Relaxed structures: MnSi

Biaxial strain was applied to MnSi in the (001) plane. Positive strain is tensile. The atoms and the rest of the lattice relaxed, so that the only stress is the imposed one.

MnSi (P213), -0.8% biaxial strain in the (001) plane, spin-polarized, relaxed in PBEsol (GPAW):
{"group": "P2_12_12_1", "cell": {"a": 4.448, "b": 4.448, "c": 4.505}, "sites": [["Mn", "4a", 0.1372, 0.8618, 0.3629], ["Si", "4a", 0.154, 0.6552, 0.8453]]}

MnSi (P213), -1.6% biaxial strain in the (001) plane, spin-polarized, relaxed in PBEsol (GPAW):
{"group": "P2_12_12_1", "cell": {"a": 4.412, "b": 4.412, "c": 4.528}, "sites": [["Mn", "4a", 0.1371, 0.8607, 0.363], ["Si", "4a", 0.153, 0.6559, 0.8454]]}

MnSi (P213), -2.4% biaxial strain in the (001) plane, spin-polarized, relaxed in PBEsol (GPAW):
{"group": "P2_12_12_1", "cell": {"a": 4.376, "b": 4.376, "c": 4.553}, "sites": [["Mn", "4a", 0.137, 0.8595, 0.3633], ["Si", "4a", 0.1519, 0.6568, 0.8457]]}

MnSi (P213), -2.4% biaxial strain in the (001) plane, other dimensions held, spin-polarized, relaxed in PBEsol (GPAW):
{"group": "P2_12_12_1", "cell": {"a": 4.376, "b": 4.376, "c": 4.483}, "sites": [["Mn", "4a", 0.1378, 0.8599, 0.3623], ["Si", "4a", 0.1527, 0.6559, 0.846]]}
